Crystal record: AsSeF (P21/m)

This crystal was built from AsSeCl (P21/m) by replacing Cl by F.

Structure relaxed by r2SCAN+D3(BJ) in our DFT code. Also run on that structure: the hybrid CAM-B3LYP (our DFT code). Relaxed separately: the hybrid HSE06+D3(BJ) (our DFT code) and rVV10 (our DFT code).

Computing times, on virtual CPUs of a shared Intel Xeon server
Method | k-points | One run
r2SCAN+D3(BJ) (our DFT code) | 4×7×4 | 62 s on 1 CPU
r2SCAN+D3(BJ) (VASP) | 4×7×4 | not given
rVV10 (our DFT code) | 4×7×4 | 37 s on 1 CPU
r2SCAN (VASP) | 4×7×4 | not given
CAM-B3LYP (our DFT code) | 2×4×3 | 52 s on 1 CPU
HSE06+D3(BJ) (our DFT code) | 3×5×3 | 72 s on 1 CPU
One run is the wall time to compute the 6-atom cell from scratch, at fixed geometry with those k-points, plus any analysis of its bands, orbitals and charges, which differs between methods. Semilocal runs correct the energies, forces and stresses of HSE06+D3(BJ) (our DFT code) for a coarse k-mesh, and a single run's time leaves them out.

An atom moved by 0.8 Å as the cell relaxed, so its bonds may not be those that it was built with. The cell's proportions changed by 50% as it relaxed. HSE06+D3(BJ) (our DFT code): In tests on layered crystals, this functional made a layer's own lattice about 1% too small, and put the layers about 3% too close. CAM-B3LYP is a long-range-corrected hybrid that was made for molecules, and leaves out a solid's screening. CAM-B3LYP typically makes a semiconductor's gap 2.5 eV too wide. The HSE06+D3(BJ) k-mesh is coarse, which can put its gap about 0.05 eV off.

The crystal is monoclinic (P21/m). Its primitive cell in POSCAR format:
AsSeF
1.0
7.8621 0 0.2185
0 3.4845 0
-0.5037 0 4.704
F As Se
2 2 2
Direct
0.4792 0.75 0.7227
0.5208 0.25 0.2773
0.2721 0.75 0.541
0.7279 0.25 0.459
0.8445 0.75 0.1806
0.1555 0.25 0.8194

As has 1 F at 1.78 and 2 Se at 2.41 Å.

Property | r2SCAN+D3(BJ) | HSE06+D3(BJ) | rVV10 | CAM-B3LYP
Band gap (eV) | 1.89 | 2.14 | 1.17 | 4.93
Formation energy (eV/atom) | −1.010 | −0.939 | −0.979 | n/a
Volume per atom (Å³) | 21.54 | 20.53 | 21.37 | n/a
Bulk modulus (GPa) | n/a | 21 | 22 | n/a
Harmonic-mean electron mass (m_e) | n/a | 0.484 | 0.246 | n/a
Harmonic-mean hole mass (m_e) | 0.58 | 0.49 | 0.43 | n/a
Shear modulus (GPa) | n/a | 14 | 12 | n/a

In r2SCAN+D3(BJ) the gap is nearly direct; the valence edge is mainly Se p and As p; the conduction edge is mainly As p and Se p. TASK in the program GPAW has no result, as it didn't converge within the allowed steps.

At 0 K, r2SCAN+D3(BJ) finds no imaginary vibration at the zone centre.